Relaxed structures from a DFT study of interstitial Pt in GeTe (R3m)

They can include metastable forms and reference structures, such as a clean host or a free molecule. Learned potentials proposed many of the starting structures, and made any amorphous part.

A periodic cell (Ge25PtTe25, charge +4), relaxed in r2SCAN+rVV10 with forces of up to 0.12 eV/Å left:
51
Lattice="0 0 -10.8076 10.4285 6.0209 -3.6025 0 -12.0418 -3.6025" pbc="T T T"
Ge 8.348 -4.797 -14.425
Ge 6.273 -1.25 -14.402
Ge 10.399 -1.218 -14.403
Te 2.074 -5.96 -13.001
Te 6.275 -6.004 -12.978
Te 4.263 -2.405 -12.954
Te 8.422 -2.371 -12.871
Te 6.293 1.226 -12.949
Te 0.064 -9.513 -12.849
Te 8.612 4.942 -12.66
Ge 4.082 -7.169 -11.063
Ge 6.286 -3.73 -10.938
Ge 1.958 -3.552 -10.894
Ge 4.189 -0.087 -10.863
Ge 8.326 -0.081 -10.912
Ge 6.199 3.567 -10.907
Ge 0.086 0.02 -10.676
Te 8.441 -4.882 -9.399
Te 4.261 -4.821 -9.4
Te 6.322 -1.272 -9.4
Te 4.19 2.415 -9.401
Te 8.381 2.386 -9.384
Te 2.119 -8.377 -9.305
Te -0.001 -4.672 -9.321
Te 2.245 -1.234 -9.251
Pt 8.026 -7.375 -8.088
Ge 6.296 1.043 -7.462
Ge 8.275 4.752 -7.529
Ge 0.174 -9.653 -7.394
Ge 10.364 1.238 -7.357
Ge 6.021 -5.999 -7.322
Ge 8.35 -2.564 -7.281
Ge 2.063 -6.004 -7.222
Ge 0.042 -2.461 -7.224
Ge 4.175 -2.468 -7.22
Ge 2.116 1.196 -7.208
Te 6.191 3.541 -6.106
Te 0.063 -7.16 -5.759
Te 8.394 0.027 -5.824
Te 10.427 3.698 -5.766
Te 4.221 -7.229 -5.748
Te 6.393 -3.718 -5.729
Te 2.179 -3.592 -5.679
Te 0.115 0.047 -5.655
Te 4.25 -0.03 -5.703
Ge 2.187 -1.094 -3.772
Ge 4.109 -4.826 -3.7
Ge 8.251 2.197 -3.728
Ge 4.19 2.391 -3.722
Ge 2.03 -8.399 -3.644
Te 2.195 1.246 -2.217

A periodic cell (Ge25PtTe25, charge +2), relaxed in r2SCAN+rVV10 with forces of up to 0.14 eV/Å left:
51
Lattice="0 0 -10.8076 10.4285 6.0209 -3.6025 0 -12.0418 -3.6025" pbc="T T T"
Ge 8.372 -4.794 -14.455
Ge 10.416 -1.222 -14.434
Ge 8.318 2.353 -14.384
Te 4.131 -9.654 -13.273
Te 0.033 -9.625 -12.937
Te 2.145 -6.039 -12.941
Te 6.306 -6.011 -12.941
Te 4.187 -2.45 -12.916
Te 8.353 -2.376 -12.945
Te 6.275 1.192 -12.886
Te 8.388 4.831 -12.914
Te 10.411 -6.029 -12.819
Ge 4.303 -6.93 -11.118
Ge 8.396 -7.188 -10.892
Ge 4.165 -0.128 -10.936
Ge 8.31 0.023 -10.859
Ge 6.306 3.635 -10.932
Ge 2.058 -3.618 -10.811
Ge 6.25 -3.588 -10.813
Ge 10.413 -3.622 -10.826
Pt 4.352 -9.376 -10.707
Te 0.047 -4.827 -9.282
Te 4.209 -4.751 -9.268
Te 8.374 -4.805 -9.317
Te 2.113 -1.2 -9.323
Te 10.401 -1.174 -9.316
Te 6.259 -1.13 -9.315
Te 8.344 2.417 -9.301
Te 2.096 -8.475 -9.234
Ge 6.486 1.23 -7.324
Ge 4.143 -9.643 -7.245
Ge 2.039 -6.037 -7.209
Ge 6.22 -6.027 -7.202
Ge 0.019 -2.391 -7.213
Ge 4.139 -2.43 -7.213
Ge 8.352 -2.427 -7.21
Ge 2.074 1.175 -7.186
Te 4.181 -7.209 -5.691
Te 2.108 -3.624 -5.709
Te 6.299 -3.589 -5.692
Te 4.186 0.008 -5.676
Te 8.471 -0.02 -5.649
Te 6.394 3.644 -5.569
Ge 1.979 -8.376 -3.752
Ge 4.178 -4.838 -3.673
Ge 10.401 5.993 -3.664
Ge 0.005 -4.814 -3.639
Ge 2.066 -1.205 -3.645
Ge 6.199 -1.236 -3.603
Te 0.035 -2.385 -2.129
Te 2.087 1.203 -2.137

A periodic cell (Ge25PtTe25, charge +2, net moment 2 μB), relaxed in r2SCAN+rVV10 with forces of up to 0.19 eV/Å left:
51
Lattice="0 0 -10.8076 10.4285 6.0209 -3.6025 0 -12.0418 -3.6025" pbc="T T T"
Ge 8.451 -4.741 -14.532
Ge 8.332 2.364 -14.364
Te 2.115 -6.038 -12.971
Te 8.374 -2.393 -12.955
Te 0.004 -9.659 -12.916
Te 6.28 -6.043 -12.914
Te 4.199 -2.443 -12.934
Te 6.276 1.179 -12.886
Te 8.372 4.814 -12.88
Ge 4.232 -6.805 -11.21
Ge 4.154 -0.159 -10.917
Ge 8.32 0.006 -10.853
Ge 6.273 3.616 -10.908
Ge 2.058 -10.848 -10.779
Ge 0.029 -7.212 -10.848
Ge 8.366 -7.199 -10.85
Ge 2.054 -3.625 -10.815
Ge 6.285 -3.58 -10.83
Ge 10.417 -3.648 -10.815
Pt 4.358 -9.171 -10.678
Te 4.113 2.348 -9.627
Te 0.051 -4.843 -9.282
Te 4.232 -4.774 -9.32
Te 8.378 -4.814 -9.305
Te 2.102 -1.245 -9.315
Te 6.266 -1.181 -9.315
Te 10.406 -1.213 -9.333
Te 8.345 2.388 -9.294
Te 10.407 5.986 -9.258
Te 2.076 -8.502 -9.228
Ge 10.38 1.243 -7.27
Ge 6.424 1.26 -7.305
Ge 2.042 -6.04 -7.215
Ge 6.244 -6.042 -7.19
Ge 0.007 -2.409 -7.212
Ge 4.171 -2.374 -7.222
Ge 8.338 -2.398 -7.184
Te 4.177 -7.225 -5.68
Te 2.122 -3.627 -5.721
Te 6.279 -3.605 -5.671
Te 4.209 0.036 -5.71
Te 8.435 0.002 -5.666
Te 6.434 3.634 -5.54
Ge 2.014 -8.388 -3.75
Ge 4.193 -4.811 -3.693
Ge 2.084 -1.206 -3.652
Ge 6.235 -1.239 -3.617
Ge 4.147 2.391 -3.597
Ge 10.402 5.991 -3.635
Te 0.048 -2.405 -2.147
Te 2.081 1.173 -2.111

A periodic cell (Ge25PtTe25), relaxed in r2SCAN+rVV10 with forces of up to 0.21 eV/Å left:
51
Lattice="0 0 -10.8076 10.4285 6.0209 -3.6025 0 -12.0418 -3.6025" pbc="T T T"
Te 8.488 -7.136 -16.269
Ge 10.425 -1.192 -14.467
Ge 8.348 -4.768 -14.446
Ge 10.414 6.008 -14.397
Te 2.082 -5.958 -12.981
Te 6.299 -5.992 -12.973
Te 4.222 -2.392 -12.956
Te 0.059 -9.583 -12.911
Te 8.406 -2.344 -12.919
Te 6.256 1.21 -12.903
Ge 4.023 -7.158 -10.998
Ge 6.261 -3.664 -10.919
Ge 2.061 -3.596 -10.88
Ge 4.155 -0.017 -10.874
Ge 8.324 -0.023 -10.878
Ge 6.252 3.606 -10.945
Te 2.102 -8.383 -9.365
Te 4.215 -4.815 -9.381
Te 8.415 -4.75 -9.374
Te 6.308 -1.244 -9.377
Te 4.194 2.415 -9.354
Te 8.391 2.429 -9.37
Te 0.101 -4.775 -9.28
Te 2.159 -1.185 -9.309
Ge 6.241 1.04 -7.39
Ge 0.026 -9.631 -7.297
Ge 2.046 -6.02 -7.278
Ge 6.075 -5.97 -7.276
Ge 4.182 -2.427 -7.265
Ge 8.345 -2.45 -7.28
Ge 2.085 1.204 -7.296
Ge 10.382 1.238 -7.315
Ge 8.298 4.791 -7.256
Ge 0.047 -2.423 -7.243
Te 6.073 3.502 -6.046
Te 4.221 -0.018 -5.762
Te 8.366 0.026 -5.782
Te 0.048 -7.188 -5.744
Te 4.193 -7.234 -5.709
Te 2.176 -3.599 -5.713
Te 6.348 -3.555 -5.683
Te 0.081 0.045 -5.702
Pt 7.813 4.449 -4.395
Ge 2.068 -8.441 -3.666
Ge 4.147 -4.83 -3.679
Ge 6.232 -1.256 -3.685
Ge 2.092 -1.173 -3.696
Ge 8.305 2.149 -3.67
Ge 4.152 2.392 -3.634
Te 0.085 -2.373 -2.162
Te 2.119 1.223 -2.107

A periodic cell (Ge25PtTe25, charge +1, net moment 1 μB), relaxed in r2SCAN+rVV10:
51
Lattice="0 0 -10.8076 10.4285 6.0209 -3.6025 0 -12.0418 -3.6025" pbc="T T T"
Ge 8.351 -4.786 -14.467
Ge 10.421 -1.208 -14.44
Te 2.083 -5.956 -12.998
Te 6.339 -6.002 -12.991
Te 0.081 -9.57 -12.918
Te 4.234 -2.423 -12.929
Te 8.433 -2.342 -12.882
Te 6.268 1.119 -12.92
Te 8.612 4.963 -12.665
Ge 4.037 -7.169 -11.009
Ge 6.304 -3.669 -10.9
Ge 1.988 -3.532 -10.929
Ge 8.309 -0.051 -10.886
Ge 4.163 -0.029 -10.896
Ge 6.278 3.619 -10.927
Ge 0.04 0.018 -10.769
Te 4.207 -4.811 -9.404
Te 8.445 -4.792 -9.366
Te 6.315 -1.244 -9.393
Te 4.231 2.438 -9.417
Te 8.402 2.458 -9.387
Te 2.142 -8.356 -9.349
Te 0.041 -4.721 -9.327
Te 2.185 -1.171 -9.315
Ge 6.244 1.052 -7.404
Ge 8.372 4.829 -7.442
Ge 0.009 -9.628 -7.282
Ge 5.89 -5.894 -7.298
Ge 8.37 -2.538 -7.329
Ge 0.035 -2.429 -7.256
Ge 10.407 1.267 -7.303
Ge 2.001 -6.018 -7.225
Ge 4.17 -2.417 -7.237
Ge 2.119 1.216 -7.237
Te 6.246 3.6 -6.193
Te 8.375 0.022 -5.804
Te 0.022 -7.17 -5.72
Te 4.106 -7.183 -5.713
Te 2.195 -3.576 -5.675
Te 6.365 -3.631 -5.727
Te 4.269 0.006 -5.743
Te 0.116 0.063 -5.697
Pt 7.363 4.247 -3.976
Ge 2.059 -8.428 -3.692
Ge 4.118 -4.829 -3.682
Ge 2.098 -1.204 -3.684
Ge 8.276 2.021 -3.699
Ge 6.224 -1.288 -3.626
Ge 4.177 2.406 -3.62
Te 0.075 -2.341 -2.165
Te 2.166 1.243 -2.137

A periodic cell (Ge25PtTe25, charge +3, net moment 1 μB), relaxed in r2SCAN+rVV10 with forces of up to 0.23 eV/Å left:
51
Lattice="0 0 -10.8076 10.4285 6.0209 -3.6025 0 -12.0418 -3.6025" pbc="T T T"
Ge 8.417 -4.742 -14.493
Ge 8.323 2.36 -14.358
Te 8.354 -2.37 -12.959
Te 0.008 -9.66 -12.939
Te 2.147 -6.057 -12.943
Te 6.275 -6.045 -12.904
Te 4.194 -2.452 -12.92
Te 6.273 1.187 -12.878
Te 8.378 4.822 -12.893
Ge 4.266 -6.848 -11.165
Ge 8.38 -7.185 -10.896
Ge 4.163 -0.154 -10.934
Ge 8.31 0.005 -10.856
Ge 6.275 3.62 -10.921
Ge 2.039 -10.855 -10.78
Ge 0.02 -7.215 -10.84
Ge 2.049 -3.62 -10.822
Ge 6.267 -3.572 -10.824
Ge 10.407 -3.648 -10.808
Pt 4.362 -9.26 -10.704
Te 4.116 2.353 -9.653
Te 0.052 -4.837 -9.28
Te 4.218 -4.765 -9.309
Te 8.371 -4.815 -9.312
Te 2.108 -1.23 -9.332
Te 10.396 -1.209 -9.324
Te 6.255 -1.15 -9.31
Te 8.346 2.393 -9.292
Te 2.091 -8.515 -9.225
Te 10.41 5.99 -9.231
Ge 10.401 1.223 -7.255
Ge 6.515 1.294 -7.315
Ge 4.149 -9.643 -7.209
Ge 2.033 -6.052 -7.201
Ge 6.238 -6.035 -7.18
Ge 0.034 -2.408 -7.206
Ge 4.172 -2.369 -7.232
Ge 8.348 -2.41 -7.203
Te 4.184 -7.22 -5.672
Te 2.135 -3.639 -5.725
Te 6.288 -3.595 -5.674
Te 8.458 -0.016 -5.657
Te 4.171 0.073 -5.7
Te 6.423 3.632 -5.554
Ge 2.001 -8.383 -3.756
Ge 4.187 -4.824 -3.685
Ge 10.381 5.983 -3.658
Ge 2.077 -1.202 -3.642
Ge 6.205 -1.232 -3.605
Te 0.037 -2.403 -2.157
Te 2.087 1.185 -2.128

A periodic cell (Ge25PtTe25, charge +1, net moment 1 μB), relaxed in r2SCAN+rVV10 with forces of up to 0.20 eV/Å left:
51
Lattice="0 0 -10.8076 10.4285 6.0209 -3.6025 0 -12.0418 -3.6025" pbc="T T T"
Te 8.409 -7.185 -16.521
Ge 8.28 -4.852 -14.407
Ge 6.322 -1.254 -14.428
Ge 8.385 2.391 -14.432
Te 0.054 -9.65 -12.965
Te 2.156 -6.079 -12.959
Te 4.254 -2.391 -12.957
Te 6.297 -6.004 -12.901
Te 10.396 -6.009 -12.884
Te 8.469 -2.407 -12.853
Te 6.386 1.235 -12.875
Ge 2.082 -3.786 -10.972
Ge 4.193 -0.032 -11.023
Ge 1.738 -10.745 -10.867
Ge 4.21 -7.369 -10.901
Ge 6.248 -3.591 -10.875
Ge 10.383 -3.643 -10.852
Ge 8.358 -0.034 -10.866
Ge 6.269 3.584 -10.864
Ge 0.01 -7.262 -10.815
Ge 10.424 3.578 -10.807
Te 2.072 -1.251 -9.744
Te 4.217 -4.818 -9.369
Te 8.355 -4.781 -9.356
Te 2.207 -8.472 -9.301
Te 0.104 -4.84 -9.317
Te 6.345 -1.168 -9.341
Te 4.279 2.403 -9.341
Te 8.428 2.417 -9.318
Pt 3.246 -0.567 -7.581
Ge 10.309 -5.993 -7.368
Ge 4.109 -2.811 -7.269
Ge 8.269 -2.37 -7.295
Ge 10.426 1.148 -7.259
Ge 8.33 4.785 -7.267
Ge 2.054 -6.118 -7.197
Ge 6.263 -6.051 -7.21
Ge 6.26 1.162 -7.124
Te 0.067 -7.257 -5.689
Te 2.109 -3.705 -5.684
Te 6.313 -3.551 -5.696
Te 8.455 0.004 -5.687
Te 6.352 3.648 -5.693
Te 4.272 -7.181 -5.647
Te 4.436 0.109 -5.393
Ge 2.132 -8.501 -3.665
Ge 4.153 -4.899 -3.657
Ge 2.12 -1.216 -3.681
Ge 4.196 2.423 -3.627
Te 0.068 -2.409 -2.173
Te 2.176 1.208 -2.145

A periodic cell (Ge25PtTe25, charge +1, net moment 1 μB), relaxed in r2SCAN+rVV10 with forces of up to 0.15 eV/Å left:
51
Lattice="0 0 -10.8076 10.4285 6.0209 -3.6025 0 -12.0418 -3.6025" pbc="T T T"
Te 10.402 -3.612 -16.612
Te 8.344 -7.145 -16.498
Ge 6.157 -8.454 -14.456
Ge 8.296 -4.834 -14.468
Pt 8.699 -0.155 -14.343
Te 4.11 -9.607 -12.953
Te 2.085 -5.993 -12.997
Te 6.241 -6.015 -12.978
Te 10.41 -6.001 -12.923
Te 4.1 -2.43 -12.868
Te 6.209 1.245 -12.922
Te 8.273 -2.433 -12.841
Ge 0.33 -7.368 -11.233
Ge 10.362 -3.669 -10.86
Ge 2.073 -3.632 -10.902
Ge 6.177 -3.627 -10.867
Ge 4.1 -0.035 -10.881
Ge 8.283 -0.042 -10.875
Ge 4.162 -7.254 -10.843
Ge 10.338 3.596 -10.826
Te 8.309 -4.86 -9.371
Te 2.074 -1.205 -9.362
Te 6.2 -1.208 -9.357
Te 2.112 -8.431 -9.316
Te 4.145 -4.807 -9.33
Te 10.408 -1.217 -9.339
Te 8.296 2.421 -9.336
Te 0.027 -4.73 -9.21
Ge 8.281 -2.529 -7.384
Ge 6.08 1.238 -7.366
Ge 10.422 1.211 -7.37
Ge 2.026 -6.047 -7.256
Ge 4.12 -2.424 -7.292
Ge 8.296 4.756 -7.295
Ge 4.081 -9.665 -7.242
Ge 6.208 -6.031 -7.238
Ge 2.032 1.157 -7.248
Te 8.259 -0.027 -6.091
Te 6.263 3.582 -5.755
Te 2.05 -10.843 -5.731
Te 4.16 -7.203 -5.723
Te 2.082 -3.587 -5.734
Te 6.244 -3.6 -5.745
Te 4.15 0.014 -5.745
Te 10.387 3.596 -5.733
Ge 2.033 -8.457 -3.727
Ge 4.162 -4.805 -3.707
Ge 8.327 2.448 -3.66
Ge 10.377 5.946 -3.7
Ge 2.032 -1.25 -3.633
Ge 6.211 -1.216 -3.618

A periodic cell (Ge25PtTe25), relaxed in r2SCAN+rVV10 with forces of up to 0.13 eV/Å left:
51
Lattice="0 0 -10.8076 10.4285 6.0209 -3.6025 0 -12.0418 -3.6025" pbc="T T T"
Te 8.36 -7.199 -16.521
Ge 8.309 -4.846 -14.442
Te 2.122 -6.022 -13.014
Te 0.045 -9.644 -12.926
Te 6.286 -6.023 -12.923
Te 4.203 -2.421 -12.926
Te 8.375 -2.405 -12.865
Te 6.291 1.179 -12.934
Te 10.2 1.403 -12.839
Ge 6.369 -3.572 -10.927
Ge 0.006 -7.245 -10.8
Ge 4.026 -7.223 -10.825
Ge 8.307 -7.242 -10.82
Ge 2.036 -3.78 -10.815
Ge 4.157 -0.063 -10.825
Ge 8.366 -0.016 -10.847
Ge 6.246 3.568 -10.834
Ge 10.423 3.589 -10.802
Te 4.297 -4.769 -9.353
Te 0.015 -12.025 -9.322
Te 2.156 -8.74 -9.262
Te 6.24 -8.417 -9.327
Pt 1.86 -6.153 -9.345
Te 8.371 -4.825 -9.286
Te 2.107 -1.257 -9.323
Te 6.274 -1.21 -9.286
Te 4.198 2.366 -9.333
Te 8.368 2.398 -9.295
Ge 2.05 1.008 -7.372
Ge 6.298 -6.035 -7.266
Ge 4.205 -2.403 -7.271
Ge 10.389 1.225 -7.271
Ge 0.016 -9.639 -7.243
Ge 8.339 -2.432 -7.24
Ge 6.26 1.164 -7.239
Ge 2.127 -6.021 -6.931
Te 4.268 -7.256 -5.651
Te 0.005 -7.242 -5.663
Te 6.301 -3.611 -5.738
Te 2.128 -3.548 -5.653
Te 4.217 -0.027 -5.717
Te 8.376 0.019 -5.722
Ge 8.177 2.438 -3.773
Ge 2.099 -8.507 -3.672
Ge 4.197 -4.833 -3.64
Ge 6.23 -1.255 -3.639
Ge 2.064 -1.23 -3.628
Ge 4.16 2.375 -3.604
Ge 10.416 6.006 -3.629
Te 0.001 -2.397 -2.123
Te 2.105 1.194 -2.095

A periodic cell (Ge25PtTe25), relaxed in r2SCAN+rVV10 with forces of up to 0.20 eV/Å left:
51
Lattice="0 0 -10.8076 10.4285 6.0209 -3.6025 0 -12.0418 -3.6025" pbc="T T T"
Te 10.413 -3.609 -16.509
Ge 8.338 -4.842 -14.475
Ge 10.387 -1.23 -14.438
Te 2.078 -6.03 -12.966
Te 6.255 -6.03 -12.934
Te 4.175 -2.438 -12.949
Te 8.344 -2.419 -12.933
Te 6.264 1.193 -12.918
Te 8.364 4.828 -12.886
Ge 4.183 -7.014 -11.07
Ge 6.256 -3.643 -10.86
Ge 10.411 -3.633 -10.88
Ge 4.109 -0.134 -10.93
Ge 8.302 -0.007 -10.883
Ge 6.255 3.607 -10.92
Ge 10.407 3.621 -10.873
Ge 2.06 -3.646 -10.805
Te 4.1 2.365 -9.605
Te 6.245 -1.21 -9.366
Te 2.091 -8.407 -9.316
Te 0.042 -4.835 -9.283
Te 4.229 -4.776 -9.278
Te 8.382 -4.79 -9.323
Te 2.086 -1.225 -9.306
Te 10.403 -1.188 -9.342
Te 8.335 2.406 -9.332
Te 10.394 6.001 -9.279
Ge 6.453 1.101 -7.468
Ge 10.407 1.216 -7.256
Ge 2.024 -6.037 -7.241
Ge 6.211 -6.023 -7.208
Ge 4.132 -2.434 -7.239
Ge 8.304 -2.421 -7.199
Ge 2.055 1.186 -7.192
Ge 8.353 4.818 -7.214
Pt 4.561 2.627 -7.006
Te 4.165 -7.215 -5.712
Te 2.082 -3.606 -5.729
Te 6.263 -3.571 -5.679
Te 4.194 -0.009 -5.715
Te 8.412 0.03 -5.676
Te 6.445 3.719 -5.482
Ge 1.94 -8.42 -3.724
Ge 4.148 -4.854 -3.677
Ge 2.058 -1.207 -3.673
Ge 6.212 -1.249 -3.64
Ge 4.125 2.379 -3.64
Ge 8.322 2.368 -3.609
Ge 10.401 6 -3.64
Te 0.044 -2.39 -2.116
Te 2.061 1.19 -2.116

A periodic cell (Ge50PtTe50), relaxed in r2SCAN+rVV10:
101
Lattice="10.4285 -6.0209 -7.205 0 12.0418 -7.205 10.4285 6.0209 7.205" pbc="T T T"
Ge 10.444 5.988 -14.329
Ge 10.413 3.51 -10.923
Ge 12.505 7.151 -10.836
Ge 8.346 7.292 -10.77
Te 16.446 9.486 -9.676
Te 10.424 -1.136 -9.364
Te 8.335 2.459 -9.409
Te 14.586 6.013 -9.386
Te 6.262 6.062 -9.378
Te 4.188 9.689 -9.374
Te 12.479 9.722 -9.363
Te 12.519 2.44 -9.334
Te 10.432 6.089 -9.35
Te 8.337 9.769 -9.306
Pt 18.001 10.325 -7.818
Ge 10.41 1.161 -7.268
Ge 6.256 8.293 -7.287
Ge 10.435 8.341 -7.263
Ge 14.614 8.37 -7.28
Ge 4.185 11.967 -7.26
Ge 8.358 4.724 -7.246
Ge 12.515 4.737 -7.247
Ge 8.342 12.006 -7.212
Ge 12.467 11.985 -7.229
Te 8.334 0.077 -5.775
Te 12.491 0.074 -5.798
Te 14.592 3.649 -5.752
Te 6.263 3.659 -5.773
Te 4.183 7.242 -5.78
Te 8.343 7.247 -5.786
Te 16.648 7.221 -5.764
Te 12.51 7.27 -5.78
Te 6.25 10.812 -5.821
Te 14.549 10.886 -5.763
Te 10.447 -3.501 -5.742
Te 10.433 3.659 -5.749
Te 2.134 10.895 -5.724
Te 10.417 10.906 -5.738
Te 18.902 11.054 -5.494
Ge 6.234 12.977 -3.781
Ge 14.444 -1.149 -3.736
Ge 8.346 9.491 -3.668
Ge 16.698 9.552 -3.706
Ge 6.264 -1.251 -3.637
Ge 10.402 -1.22 -3.614
Ge 16.715 2.343 -3.648
Ge 4.166 2.358 -3.616
Ge 8.324 2.371 -3.618
Ge 12.475 2.376 -3.636
Ge 6.257 5.942 -3.637
Ge 10.438 5.949 -3.642
Ge 14.611 5.942 -3.642
Ge 2.079 5.976 -3.63
Ge 18.767 5.95 -3.639
Ge 4.147 9.516 -3.628
Ge 12.506 9.559 -3.649
Ge 10.445 13.197 -3.644
Ge 14.602 13.169 -3.636
Te 2.082 1.272 -2.157
Te 14.597 1.278 -2.158
Te 18.815 1.323 -2.167
Te 8.346 4.876 -2.161
Te 12.51 4.867 -2.159
Te 16.69 4.865 -2.159
Te 6.267 8.45 -2.159
Te 10.433 8.464 -2.156
Te 14.604 8.475 -2.181
Te 8.322 12.026 -2.222
Te 12.51 12.094 -2.155
Te 6.247 1.28 -2.146
Te 10.413 1.295 -2.146
Te 4.174 4.885 -2.149
Te 10.506 15.729 -2.106
Ge 16.421 0.095 -0.102
Ge 2.081 3.563 -0.065
Ge 4.165 7.172 -0.058
Ge 16.675 7.167 -0.051
Ge 14.611 10.76 -0.053
Ge 8.319 14.076 -0.122
Ge 6.253 3.558 -0.032
Ge 10.416 3.563 -0.011
Ge 14.605 3.592 0.007
Ge 18.778 3.576 -0.012
Ge 8.327 7.16 -0.017
Ge 12.502 7.161 -0.025
Ge 6.228 10.728 -0.037
Ge 10.448 10.745 -0.046
Ge 12.518 14.387 -0.029
Te 4.156 2.477 1.421
Te 8.346 9.681 1.435
Te 12.517 9.684 1.435
Te 8.332 2.478 1.456
Te 12.512 2.485 1.461
Te 16.687 2.504 1.491
Te 6.246 6.084 1.451
Te 10.418 6.081 1.468
Te 14.601 6.099 1.453
Te 10.451 13.304 1.482
Ge 10.45 8.392 3.543
Ge 12.531 4.757 3.562
Ge 8.34 4.752 3.739

A periodic cell (Ge50PtTe50), relaxed in r2SCAN+rVV10:
101
Lattice="10.4285 -6.0209 -7.205 0 12.0418 -7.205 10.4285 6.0209 7.205" pbc="T T T"
Ge 10.445 6.022 -14.338
Ge 8.304 7.274 -10.854
Ge 10.462 3.547 -10.843
Ge 12.512 7.218 -10.828
Te 16.623 9.597 -9.769
Te 10.432 -1.201 -9.363
Te 8.348 2.408 -9.377
Te 6.262 6.019 -9.38
Te 10.435 6.022 -9.387
Te 14.613 5.998 -9.372
Te 4.179 9.628 -9.363
Te 12.503 9.649 -9.373
Te 12.583 2.374 -9.304
Te 8.349 9.7 -9.304
Pt 17.714 10.229 -7.542
Ge 10.394 1.212 -7.256
Ge 12.508 4.815 -7.255
Ge 6.251 8.395 -7.254
Ge 10.424 8.423 -7.253
Ge 8.334 4.813 -7.248
Ge 14.632 8.444 -7.219
Te 8.339 -0.002 -5.787
Te 12.481 0.014 -5.795
Te 6.264 3.614 -5.788
Te 10.429 3.618 -5.778
Te 14.579 3.59 -5.763
Te 4.173 7.219 -5.784
Te 8.35 7.221 -5.774
Te 12.542 7.237 -5.798
Te 6.256 10.8 -5.796
Te 10.4 10.826 -5.762
Te 10.459 -3.574 -5.749
Te 16.652 7.122 -5.731
Te 2.139 10.838 -5.747
Te 14.495 10.855 -5.731
Te 18.982 10.951 -5.448
Ge 14.45 -1.121 -3.735
Ge 12.445 2.441 -3.657
Ge 8.339 9.556 -3.654
Ge 16.716 9.649 -3.659
Ge 6.259 13.076 -3.734
Ge 6.266 -1.21 -3.607
Ge 10.401 -1.192 -3.606
Ge 4.154 2.393 -3.618
Ge 8.323 2.414 -3.639
Ge 16.719 2.398 -3.645
Ge 2.092 6.022 -3.607
Ge 6.254 5.995 -3.636
Ge 10.424 6.016 -3.62
Ge 14.59 6.006 -3.631
Ge 18.76 6.007 -3.619
Ge 4.178 9.596 -3.601
Ge 12.495 9.632 -3.63
Ge 14.583 13.239 -3.619
Ge 10.438 13.279 -3.643
Te 2.087 1.201 -2.162
Te 6.263 1.215 -2.164
Te 10.413 1.235 -2.165
Te 14.568 1.22 -2.2
Te 18.795 1.204 -2.193
Te 4.187 4.806 -2.163
Te 8.351 4.818 -2.171
Te 12.509 4.814 -2.159
Te 16.685 4.805 -2.163
Te 6.282 8.395 -2.16
Te 10.425 8.422 -2.156
Te 14.611 8.435 -2.194
Te 8.345 12.006 -2.197
Te 12.505 12.044 -2.162
Te 10.442 15.671 -2.192
Ge 8.327 -0.034 -0.053
Ge 16.316 0.154 -0.096
Ge 8.296 14.056 -0.096
Ge 4.174 -0.005 -0.048
Ge 12.43 -0.001 -0.015
Ge 2.085 3.614 -0.048
Ge 6.266 3.613 -0.026
Ge 10.432 3.619 -0.038
Ge 14.597 3.641 0.004
Ge 18.781 3.595 -0.031
Ge 4.137 7.223 -0.05
Ge 8.353 7.222 -0.034
Ge 12.546 7.241 -0.043
Ge 16.685 7.218 -0.045
Ge 6.22 10.763 -0.016
Ge 10.453 10.819 0.005
Ge 14.596 10.836 -0.044
Ge 12.51 14.459 -0.029
Te 4.178 2.408 1.416
Te 8.361 2.418 1.422
Te 12.509 2.422 1.445
Te 6.276 6.026 1.423
Te 10.462 6.036 1.419
Te 14.618 6.041 1.436
Te 8.355 9.618 1.448
Te 12.543 9.635 1.438
Te 16.699 2.428 1.486
Te 10.456 13.244 1.487
Ge 8.392 4.844 3.438
Ge 12.51 4.795 3.572
Ge 10.409 8.43 3.571
